Relaxed structures: CSi3

Films of CSi3 with (11-20) faces were cut to different thicknesses. Each has the bulk's composition, and bare surfaces. The in-plane lattice was held at the bulk's, and all atoms relaxed.

The (11-20) surface of CSi3 (P3m1), 11.8 Å film, relaxed in PBEsol (GPAW):
28
Lattice="5.9038 0 0 0 5.8426 0 0 0 23.1196" pbc="T T F"
Si 5.488 1.294 5.799
Si 0.691 5.273 6.619
C 2.469 5.094 6.985
Si 3.527 0.742 7.137
Si 0.681 1.775 7.912
Si 5.453 3.809 7.963
C 2.562 1.977 8.306
Si 3.075 3.89 8.298
Si 5.436 0.909 9.711
Si 0.602 4.728 9.791
Si 3.057 0.924 9.934
C 2.522 4.812 9.956
Si 0.566 1.798 11.56
C 2.505 1.895 11.56
Si 3.042 3.842 11.56
Si 5.415 3.813 11.56
Si 3.057 0.924 13.186
C 2.522 4.812 13.163
Si 0.602 4.728 13.329
Si 5.436 0.909 13.409
C 2.562 1.977 14.813
Si 3.075 3.89 14.822
Si 0.681 1.775 15.208
Si 5.453 3.809 15.156
Si 3.527 0.742 15.982
C 2.469 5.094 16.135
Si 0.691 5.273 16.501
Si 5.488 1.294 17.321
